Y2InC (R-3m)

This crystal was modelled from Y2InN (R-3m) by replacing N by C.

The geometry is from r2SCAN (our DFT code, 500 eV cutoff) under symmetry constraints. Values from PBEsol (our DFT code) follow a separate relaxation.

Computing times, on virtual CPUs of a shared AMD EPYC server
Method | k-points | One run
r2SCAN (our DFT code) | 12×12×12 | 59 s on 1 CPU
PBEsol (our DFT code) | 12×12×12 | 39 s on 1 CPU
LAK (VASP) | 12×12×12 | not given
HSE06 (our DFT code) | 10×10×10 | 38 s on 8 CPUs
One run is the wall time to compute the 4-atom cell from scratch, at fixed geometry with those k-points, plus any analysis of its bands, orbitals and charges, which differs between methods.

The formation energy's elemental references include diamond-cubic C. The plasma energy is the unscreened one, from the bands' slopes on the Fermi surface, which was sampled on a fine grid of its own, and not on the k-mesh. It is not the plasmon's energy, which is shifted by transitions between bands. Among metals that have been measured, Drude fits to optical data mostly come within 10% of such values for simple and noble metals. They are up to about 40% lower for transition metals and their compounds, and lower still for strongly correlated ones. The mean over directions is a root mean square, and can be far from the value in any one direction: here the values in the basal plane and along c differ by a factor of up to 1.8. The resistivity is only the part that phonons cause in a perfect, ordered crystal, by the Boltzmann equation with harmonic phonons and no thermal expansion. In tests, half of 74 compounds measured 1.1 to 2 times r2SCAN's value, or 1.2 to 2.1 times PBEsol's, in part from their defects. A quarter measured more, carbides often several times as much, and a few about a third less than was computed. The mean over directions is the inverse of the mean conductivity, and is near a polycrystal's value.

The crystal is trigonal (R-3m). Its primitive cell in JSON:
{"lattice_angstrom": [[1.8064, 3.1288, 0.0], [-1.8064, 3.1288, 0.0], [0.0, -2.0859, 8.1036]], "species": ["C", "Y", "Y", "In"], "fractional": [[0.5, 0.5, 0.5], [0.2223, 0.2223, 0.6668], [0.7777, 0.7777, 0.3332], [0.0, 0.0, 0.0]]}

Property | r2SCAN | PBEsol
Formation energy (eV/atom) | −0.584 | −0.449
Volume per atom (Å³) | 22.90 | 22.06
Resistivity from phonons at 300 K (mean over directions), in μΩ cm | 58.1 | 52.7
Drude plasma energy (mean over directions), in eV | 3.39 | 3.23

It has no band gap in r2SCAN, and the states at the Fermi level are mainly In p and Y d. It has none in HSE06 either.

At 0 K, r2SCAN finds no imaginary vibration in a supercell of 256 atoms.